Cubic SmScCo4 from first principles

This crystal was modelled from LaScIr4 (F-43m; itself made from ScIr2 by substitution) by replacing La by Sm, then replacing Ir by Co.

The geometry is from PBEsol (VASP, 500 eV cutoff) under symmetry constraints. Single-point runs followed with r2SCAN (VASP). Values from the machine-learned potential MACE-MPA-0 follow a separate relaxation.

Computing times, on virtual CPUs of a shared server
Method | k-points | One run
PBEsol (VASP) | 9×9×9 | 12 min on 12 CPUs
r2SCAN (VASP) | 9×9×9 | 9.8 min on 8 CPUs
MACE-MPA-0 | n/a | under 1 s on 1 CPU
One run is the wall time to compute the 6-atom cell from scratch, at fixed geometry with those k-points, plus any analysis of its bands, orbitals and charges, which differs between methods.

The density of states is a broadened average over interpolated bands, and can be 20% or more from the value at the Fermi level itself. PBEsol: Without U the 4f levels lie too near the Fermi level. r2SCAN: Without U the 4f levels lie too near the Fermi level. The spins were started parallel, and another order may lie lower.

The crystal is cubic (F-43m). Its primitive cell in POSCAR format:
SmScCo4
1.0
0 3.4714 3.4714
3.4714 0 3.4714
3.4714 3.4714 0
Sc Sm Co
1 1 4
Direct
0 0 0
0.75 0.75 0.75
0.8765 0.3745 0.3745
0.3745 0.3745 0.3745
0.3745 0.3745 0.8765
0.3745 0.8765 0.3745

Formation energy (eV/atom): MACE-MPA-0 gives −0.194
Spin moment per atom (μB): r2SCAN gives 1.68
Volume per atom (Å³): MACE-MPA-0 gives 14.84
Bulk modulus (GPa): MACE-MPA-0 gives 118
Density of states within 0.4 eV of E_F (states/eV per atom): r2SCAN gives 1.95

Local-orbital revPBE in the program PySCF has no result, as it failed a test of convergence.

At 0 K, MACE-MPA-0 finds no imaginary vibration in a supercell of 48 atoms.